Computed properties of SrVI4 (P2/m)

SrVI4 was modelled from MgVI4 (P2/m) by replacing Mg by Sr.

r2SCAN+D3(BJ): meta-GGA DFT (VASP), gave the structure
HSE06+D3(BJ): hybrid DFT (VASP), at the r2SCAN+D3(BJ) geometry
rev-vdW-DF2: plane-wave DFT (VASP), relaxed for itself
PET-OMat-S+D3(BJ): machine-learned potential, relaxed for itself

Computing times, on virtual CPUs of a shared Intel Xeon server
Method | k-points | One run
r2SCAN+D3(BJ) (VASP) | 4×6×4 | not given
rev-vdW-DF2 (VASP) | 4×6×4 | not given
r2SCAN+rVV10 (VASP) | 4×6×4 | not given
HSE06+D3(BJ) (VASP) | 2×3×2 | not given
DSH (VASP) | 2×3×2 | not given
PET-OMat-S+D3(BJ) | n/a | under 1 s on 1 CPU
PBEsol+DMFT (w2dynamics) | 8×6×4 | 9.2 min on 8 CPUs
One run is the wall time to compute the 6-atom cell from scratch, at fixed geometry with those k-points, plus any analysis of its bands, orbitals and charges, which differs between methods. One run of DSH (VASP) leaves out the run for its permittivity. DMFT's k-points and times are for primitive cells, which can have fewer atoms, and one run covers its bands and all the iterations of its loop.

Spin-orbit coupling is left out of the properties listed below, though the crystal holds I. The formation energy's elemental references include the I2 molecule. The spins were started parallel, and another order may lie lower.

The crystal is monoclinic (P2/m). Its primitive cell in POSCAR format:
SrVI4
1.0
7.7589 0 0.1435
0 4.3356 0
0.0196 0 6.8763
Sr V I
1 1 4
Direct
0 0 0
0.5 0.5 0
0.3658 0 0.7649
0.6342 0 0.2351
0.2004 0.5 0.2617
0.7996 0.5 0.7383

Sr has 6 I at 3.24 Å; V has 6 I at 2.91 Å.

Property | r2SCAN+D3(BJ) | HSE06+D3(BJ) | rev-vdW-DF2 | PET-OMat-S+D3(BJ)
Band gap (eV) | 1.99 | 3.61 | 0.97 | n/a
Formation energy (eV/atom) | −1.584 | n/a | −1.335 | −1.321
Spin moment per atom (μB) | 0.50 | 0.50 | 0.50 | n/a
Volume per atom (Å³) | 38.55 | n/a | 37.64 | 36.92
Bulk modulus (GPa) | 15 | n/a | 15 | 16
Shear modulus (GPa) | 8 | n/a | 8 | 9

In r2SCAN+D3(BJ) the valence edge is mainly V d; the conduction edge is mainly V d. The hybrid DSH in the program VASP disagrees on the band gap, giving 5.06 eV. Dynamical mean-field theory (PBEsol+DMFT in w2dynamics; U = 5.8 eV and J = 0.64 eV on V d; a static U of 3 eV on I p) describes the paramagnet at 600 K. Such results depend on U and J, and a gap is typically 0.6 eV off. The paramagnet is an insulator, whose states are 86% V d just below the gap and 84% just above. It has a gap of about 2.5 eV and unscreened d moments of up to 3.0 μB.

At 0 K, PET-OMat-S+D3(BJ) finds no imaginary vibration in a supercell of 24 atoms.